Crystal record: TiCuNi2 (R3m)

TiCuNi2 was derived from TiCuAl2 (R3m; itself made from Al by substitution) by replacing Al by Ni.

How was it computed?
Structure relaxed by PBEsol in the program VASP. Relaxed separately: the machine-learned potential PET-OMat-S.

Computing times, on virtual CPUs of a shared server
Method | k-points | One run
PBEsol (VASP) | 15×15×15 | 5 min on 2 CPUs
PET-OMat-S | n/a | under 1 s on 1 CPU
One run is the wall time to compute the 4-atom cell from scratch, at fixed geometry with those k-points, plus any analysis of its bands, orbitals and charges, which differs between methods.

The plasma energy is the unscreened one, from the bands' slopes on the Fermi surface, which was sampled on a fine grid of its own, and not on the k-mesh. It is not the plasmon's energy, which is shifted by transitions between bands. Among metals that have been measured, Drude fits to optical data mostly come within 10% of such values for simple and noble metals. They are up to about 40% lower for transition metals and their compounds, and lower still for strongly correlated ones. The mean over directions is a root mean square. Bulk TiCuNi2 was computed with parallel spins. At its relaxed geometry under PBEsol, the lower of two antiparallel starts ends within 15 meV per magnetic atom, so the true order is left open.

What does the calculation predict?
Property | PBEsol | PET-OMat-S
Formation energy (eV/atom) | 0.028 | 0.025
Spin moment per atom (μB) | 0.13 | n/a
Volume per atom (Å³) | 11.88 | 12.35
Drude plasma energy (mean over directions), in eV | 4.55 | n/a

It has no band gap in PBEsol, and the states at the Fermi level are mainly Ni d and Ti d.

What has been measured?
A sample of this composition has been made, with a cell that fits Pmmn (quoted by Jin et al., 2018).

What is known of its stability?
At 0 K, PET-OMat-S finds no imaginary vibration in a supercell of 64 atoms. In PBEsol it is unstable against its elements.

Where are the atoms?
The crystal is trigonal (R3m). Its primitive cell in fractional coordinates:
a, b, c = 2.559, 2.559, 8.51 Å; α, β, γ = 98.65°, 90°, 120°
Ni 0.7535 0.5071 0.2606
Ni 0.4987 0.9974 0.4961
Ti 0.0024 0.0048 0.0072
Cu 0.2454 0.4907 0.7361